ScAu6Bi (P4/mmm)

ScAu6Bi was derived from ScPd6Sb (P4/mmm) by replacing Sb by Bi, then replacing Pd by Au.

We optimised the atoms and lattice with plane-wave r2SCAN in VASP, keeping the symmetry. We then ran the hybrid HSE06 (VASP) on the result. For comparison we relaxed it with PBEsol (VASP) and the machine-learned potential SevenNet-l3i5.

Computing times, on virtual CPUs of a shared Intel Xeon server
Method | k-points | One run
r2SCAN (VASP) | 7×7×10 | not given
r2SCAN (GPAW) | 7×7×10 | 2.8 min on 8 CPUs
PBEsol (VASP) | 7×7×10 | not given
HSE06 (VASP) | 6×6×8 | not given
HSEsol (VASP) | 6×6×8 | not given
SevenNet-l3i5 | n/a | under 1 s on 1 CPU
One run is the wall time to compute the 8-atom cell from scratch, at fixed geometry with those k-points, plus any analysis of its bands, orbitals and charges, which differs between methods. HSE06 (VASP) takes its exact exchange from every second k-point along each axis. HSEsol (VASP) takes its exact exchange from every second k-point along each axis.

HSE06 tends to make a metal's bands too wide and its moments too large, so a GGA is often nearer to measurement. The density of states is a broadened average over interpolated bands, and can be 20% or more from the value at the Fermi level itself.

Property | Method and value
Formation energy (eV/atom) | r2SCAN gives −0.241, PBEsol gives −0.250, SevenNet-l3i5 gives −0.281
Volume per atom (Å³) | r2SCAN gives 19.55, PBEsol gives 18.84, SevenNet-l3i5 gives 19.63
Bulk modulus (GPa) | SevenNet-l3i5 gives 97
Density of states at E_F (states/eV per atom) | r2SCAN gives 0.43, HSE06 gives 0.33, PBEsol gives 0.47

It has no band gap in r2SCAN. It has none in HSE06 or HSEsol either.

At 0 K, SevenNet-l3i5 finds no imaginary vibration in a supercell of 64 atoms.

The crystal is tetragonal (P4/mmm). Its primitive cell in fractional coordinates:
a, b, c = 6.351, 6.351, 3.879 Å; α, β, γ = 90°, 90°, 90°
Sc 0 0 0
Au 0 0.5 0
Au 0.5 0 0
Au 0.2311 0.2311 0.5
Au 0.7689 0.7689 0.5
Au 0.7689 0.2311 0.5
Au 0.2311 0.7689 0.5
Bi 0.5 0.5 0